Relaxed structures: Be5Sc

One point defect at a time was put into Be5Sc: Be vacancy (6-fold site); N interstitial. The perfect cell has 36 atoms. Its lattice was held, and the atoms relaxed.

A neutral Be vacancy (6-fold site) in Be5Sc (P6/mmm), 36-atom cell, relaxed in r2SCAN (VASP):
{"group": "R32", "cell": {"a": 7.859, "c": 21.079}, "sites": [["Be", "3a", 0, 0, 0], ["Be", "6c", 0, 0, 0.167], ["Be", "6c", 0, 0, 0.3352], ["Be", "9d", 0, 0.33, 0], ["Be", "9e", 0, 0.3515, 0.5], ["Be", "18f", 0.0006, 0.1702, 0.583], ["Be", "18f", 0.0017, 0.1679, 0.9163], ["Be", "18f", 0.0024, 0.1685, 0.7496], ["Sc", "9d", 0, 0.6655, 0], ["Sc", "9e", 0, 0.6853, 0.5]]}

A neutral Be vacancy (6-fold site) in Be5Sc (P6/mmm), 36-atom cell, relaxed in LDA (VASP):
{"group": "R32", "cell": {"a": 7.713, "c": 20.807}, "sites": [["Be", "3a", 0, 0, 0], ["Be", "6c", 0, 0, 0.167], ["Be", "6c", 0, 0, 0.3352], ["Be", "9d", 0, 0.3299, 0], ["Be", "9e", 0, 0.3528, 0.5], ["Be", "18f", 0.0005, 0.17, 0.583], ["Be", "18f", 0.0021, 0.1681, 0.9163], ["Be", "18f", 0.0027, 0.1686, 0.7496], ["Sc", "9d", 0, 0.6654, 0], ["Sc", "9e", 0, 0.6869, 0.5]]}

A neutral N interstitial in Be5Sc (P6/mmm), 36-atom cell, relaxed in r2SCAN (VASP):
37
Lattice="-6.8064 3.9297 0 0 -7.8593 0 -2.2688 3.9297 7.0262" pbc="T T T"
Be -6.786 1.317 -0.001
Be -4.557 2.604 -0.001
Be -1.093 -5.97 1.756
Be -4.366 -3.864 1.755
N -2.657 -3.262 1.764
Be -1.281 -2.082 1.755
Be -5.686 -1.975 1.755
Be -3.485 -1.828 1.753
Be -6.702 -0.037 1.759
Be -2.257 0.005 1.755
Be -5.65 1.923 1.76
Be -3.427 1.854 1.759
Be -6.812 -1.314 3.515
Be -6.786 1.319 3.523
Be -2.266 1.311 3.515
Be -4.559 2.605 3.523
Sc -6.806 3.925 3.504
Sc -2.273 -3.927 3.614
Be -4.616 -2.559 3.561
Be -2.286 -1.214 3.561
Sc -4.547 0.011 3.552
Be -7.961 1.993 5.245
Be -4.555 3.959 5.245
Be -5.707 -1.961 5.284
Be -3.417 -1.946 5.256
Be -6.817 0.008 5.281
Be -2.259 0.03 5.284
Be -5.69 1.991 5.274
Be -3.408 1.976 5.281
Be -7.94 5.889 5.28
Sc -4.547 0.011 6.933
Be -4.536 -2.618 7.021
Be -2.275 -1.313 7.021
Be -6.888 1.367 6.972
Be -4.55 2.717 6.972
Sc -6.813 3.938 7.005
Sc -2.268 3.923 7.02

A neutral N interstitial in Be5Sc (P6/mmm), 36-atom cell, relaxed in LDA (VASP):
37
Lattice="-6.6799 3.8566 0 0 -7.7133 0 -2.2266 3.8566 6.9356" pbc="T T T"
Be -1.074 -5.857 1.734
Be -4.28 -3.794 1.733
N -2.595 -3.223 1.739
Be -1.258 -2.049 1.733
Be -5.583 -1.938 1.733
Be -3.421 -1.793 1.731
Be -6.587 -0.033 1.737
Be -2.214 0.007 1.733
Be -3.361 1.83 1.737
Be -5.548 1.892 1.736
Be -4.525 -2.514 3.513
Be -6.688 -1.289 3.47
Be -2.244 -1.197 3.513
Sc -4.464 0.014 3.507
Be -6.663 1.295 3.478
Be -2.223 1.289 3.47
Be -4.474 2.56 3.478
Sc -6.68 3.853 3.458
Sc -2.232 -3.852 3.579
Be -5.6 -1.925 5.213
Be -3.351 -1.913 5.19
Be -6.69 0.009 5.212
Be -2.216 0.029 5.213
Be -3.346 1.939 5.212
Be -7.812 1.956 5.181
Be -5.584 1.955 5.204
Be -4.472 3.884 5.181
Be -7.791 5.777 5.212
Sc -4.463 0.013 6.83
Be -4.451 -2.566 6.931
Be -2.236 -1.288 6.931
Be -6.755 1.34 6.886
Be -4.467 2.661 6.886
Sc -6.688 3.867 6.917
Sc -2.226 3.851 6.928
Be -8.889 5.149 6.933
Be -6.698 6.414 6.933
